Orthorhombic AuCuSe from first principles

AuCuSe was modelled from AgCuS (Pmc21) by replacing Ag by Au, then replacing S by Se.

r2SCAN: meta-GGA DFT (VASP), gave the structure
PBEsol: plane-wave DFT (VASP), relaxed for itself
MACE-MPA-0: machine-learned potential, relaxed for itself
SOGGA11: plane-wave DFT (VASP), relaxed for itself

Computing times, on virtual CPUs of a shared AMD EPYC server
Method | k-points | One run
r2SCAN (VASP) | 12×12×5 | not given
r2SCAN (GPAW) | 12×12×5 | 14 min on 8 CPUs
PBEsol (VASP) | 12×12×5 | not given
SOGGA11 (VASP) | 12×12×5 | not given
MACE-MPA-0 | n/a | under 1 s on 1 CPU
One run is the wall time to compute the 6-atom cell from scratch, at fixed geometry with those k-points, plus any analysis of its bands, orbitals and charges, which differs between methods.

SOGGA11 is a GGA of the Minnesota family, which keeps the gradient expansion to second order and was otherwise fitted to molecules.

data_AuCuSe
_symmetry_space_group_name_H-M 'Cmcm'
_symmetry_Int_Tables_number 63
_cell_length_a 4.043
_cell_length_b 7.587
_cell_length_c 7.937
_cell_angle_alpha 90
_cell_angle_beta 90
_cell_angle_gamma 90
loop_
_atom_site_label
_atom_site_fract_x
_atom_site_fract_y
_atom_site_fract_z
Se1 0 0.1934 0.25
Cu1 0 0.5144 0.25
Au1 0 0 0

Formation energy (eV/atom): r2SCAN gives −0.079, PBEsol gives 0.010, MACE-MPA-0 gives −0.057, SOGGA11 gives 0.003
Volume per atom (Å³): r2SCAN gives 20.29, PBEsol gives 19.38, MACE-MPA-0 gives 21.01, SOGGA11 gives 20.18
Bulk modulus (GPa): MACE-MPA-0 gives 47
Highest TO phonon at Γ (cm⁻¹): PBEsol gives 235, MACE-MPA-0 gives 219

It has no band gap in r2SCAN.

At 0 K, PBEsol finds no imaginary vibration at the zone centre.